Tetragonal CaTiV2O8 from first principles

CaTiV2O8 was derived from CaZrV2O8 (I-4m2) by replacing Zr by Ti.

Method
Structure relaxed by r2SCAN in our DFT code. Also run on that structure: the hybrid HSE06 (VASP) and the hybrid DD-r2SCANH+SOC (our DFT code). Relaxed separately: PBEsol (our DFT code).

Computing times, on virtual CPUs of a shared AMD EPYC server
Method | k-points | One run
r2SCAN (our DFT code) | 5×5×5 | 37 s on 1 CPU
PBEsol (our DFT code) | 5×5×5 | 28 s on 1 CPU
r2SCAN+D3(BJ) (our DFT code) | 5×5×5 | 28 s on 1 CPU
MGGAC (VASP) | 5×5×5 | not given
HSE06 (VASP) | 3×3×3 | not given
DD-r2SCANH+SOC (our DFT code) | 3×3×3 | 5.4 min on 2 CPUs
One run is the wall time to compute the 12-atom cell from scratch, at fixed geometry with those k-points, plus any analysis of its bands, orbitals and charges, which differs between methods. One run of DD-r2SCANH+SOC (our DFT code) leaves out the run for its permittivity.

A static permittivity above about 25 can be sensitive to the pseudopotential for Ti. Programs then differ by 10 to 40%, and two that agree can share an error. DD-r2SCANH is a dielectric-dependent global hybrid on r2SCAN, whose share of exact exchange is 1/ε∞. By the cell's electronic permittivity in r2SCAN, 1/ε∞ is 18.5%.

Structure
data_CaTiV2O8
_symmetry_space_group_name_H-M 'I-4m2'
_symmetry_Int_Tables_number 119
_cell_length_a 6.866
_cell_length_b 6.866
_cell_length_c 6.018
_cell_angle_alpha 90
_cell_angle_beta 90
_cell_angle_gamma 90
loop_
_atom_site_label
_atom_site_fract_x
_atom_site_fract_y
_atom_site_fract_z
O1 0.204 0 0.3357
O2 0 0.3227 0.0528
Ca1 0 0 0
V1 0 0 0.5
V2 0 0.5 0.25
Ti1 0.5 0 0.25

Ti has 8 O at 2.10 to 2.19 Å.

Properties
Band gap (eV): r2SCAN gives 2.02, HSE06 gives 3.12, PBEsol gives 1.70, DD-r2SCANH+SOC gives 3.55
Formation energy (eV/atom): r2SCAN gives −2.825, PBEsol gives −2.663
Volume per atom (Å³): r2SCAN gives 11.82, PBEsol gives 11.71
Mean static permittivity: PBEsol gives 38.2
Bulk modulus (GPa): PBEsol gives 146
Harmonic-mean electron mass (m_e): r2SCAN gives 1.139, PBEsol gives 1.033
Harmonic-mean hole mass (m_e): PBEsol gives 5.72

In r2SCAN the valence edge is mainly O p; the conduction edge is mainly Ti d and V d.

Stability
At 0 K, r2SCAN finds a vibration that is very soft or unstable, though PBEsol finds no imaginary vibration at the zone centre.